Magnetic moments of Li5Fe2Ni3O10 (P-1)

The starting structure is that of Li5Mn2Ni3O10 (P-1), with Mn replaced by Fe.

VASP relaxed the atoms and the lattice in PBE+U, with PBE PAW potentials (Li_sv, O, Fe_pv, Ni_pv), a 520 eV cutoff, Gaussian smearing of 0.05 eV, U = 5.3 eV on Fe d, U = 6.2 eV on Ni d and 5×5×3 k-points along the computed cell's own vectors. r2SCAN was run once at that geometry, with no U, from the same starting spins. The spins are collinear and spin–orbit coupling is left out, so no moment has an orbital part. An atom's moment is the part within a sphere round it, so the atoms' moments needn't add up to the cell's. In a test, such moments on V to Ni lay typically 0.2 to 0.4 μB from measured ordered moments. In a test, a search of spin orders like the one below ended with antiparallel spins for three in four known antiferromagnets, and with parallel ones for seven in eight ferromagnets.

Computing times, on virtual CPUs of a shared server
Method | k-points | Work | Runs | Total CPU time
PBE+U (VASP) | 5×5×3 | 1 cell of 20 atoms, relaxed | 14 | 6.6 h
r2SCAN (VASP) | 5×5×3 | 1 cell of 20 atoms, fixed geometry | 1 | 86 min
A total includes any relaxation, mostly from another method's geometry, and further runs for band edges, spin states, other properties or references, whose cells and meshes can differ.

In a metal, r2SCAN tends to overstate moments. The PBE+U formation energy is against the pure elements, each relaxed by the same method but with no U on Fe or Ni. It includes the fitted corrections of Wang et al. (2021) that the Materials Project uses: −0.687 eV for each O, −2.256 eV for each Fe and −2.541 eV for each Ni. In a test on known compounds, such values lay typically 0.05 eV per atom from measured enthalpies, and over 0.18 in one case of ten. It doesn't show whether the crystal is stable against other compounds.

The crystal is triclinic, P-1 (No. 2), with a = 5.059 Å, b = 5.124 Å, c = 7.759 Å, α = 108.8°, β = 101.7°, γ = 101.0°. These and the sites are of the conventional cell, and the computed one has 20 atoms.

Element | Site | Position | Spin moment in PBE+U (μB) | Spin moment in r2SCAN (μB)
Li | 2i | 0.7907, 0.1005, 0.5953 | 0.00 | 0.00
Li | 2i | 0.3833, 0.2934, 0.7813 | 0.00 | 0.00
Li | 1h | 1/2, 1/2, 1/2 | 0.00 | 0.00
O | 2i | 0.0468, 0.1008, 0.8542 | 0.04 | 0.16
O | 2i | 0.6732, 0.3026, 0.0717 | −0.02 | 0.08
O | 2i | 0.1322, 0.3096, 0.5360 | 0.08 | 0.20
O | 2i | 0.2249, 0.4813, 0.2464 | 0.01 | 0.14
O | 2i | 0.5738, 0.1024, 0.3377 | −0.02 | 0.11
Fe | 2i | 0.0951, 0.7057, 0.6941 | 3.81 | 3.40
Ni | 1c | 0, 1/2, 0 | 1.68 | 1.43
Ni | 2i | 0.3032, 0.1033, 0.1015 | 1.70 | 1.53

Property | Method and value
Net spin moment of the 20-atom cell | PBE+U gives 13.00 μB, r2SCAN gives 13.00 μB
Formation energy | PBE+U gives −1.682 eV/atom
Volume | PBE+U gives 8.96 Å³ per atom

In PBE+U the state given has parallel spins, and no gap or one of under 0.1 eV. Its spins started with sizes of 5 μB on Fe and 1 μB on Ni. The crystal was first relaxed from a start with parallel spins, and two other patterns of signs were then tried at that geometry. The first state is the one given. The nearest other had antiparallel spins that don't cancel, with a net moment of 9.00 μB for this cell, and lay 19 meV per atom of Fe or Ni above it. An order that wasn't tried may lie lower. The relaxation kept the symmetry of the atoms and their starting spins. Any distortions of under 0.02 Å were then averaged out.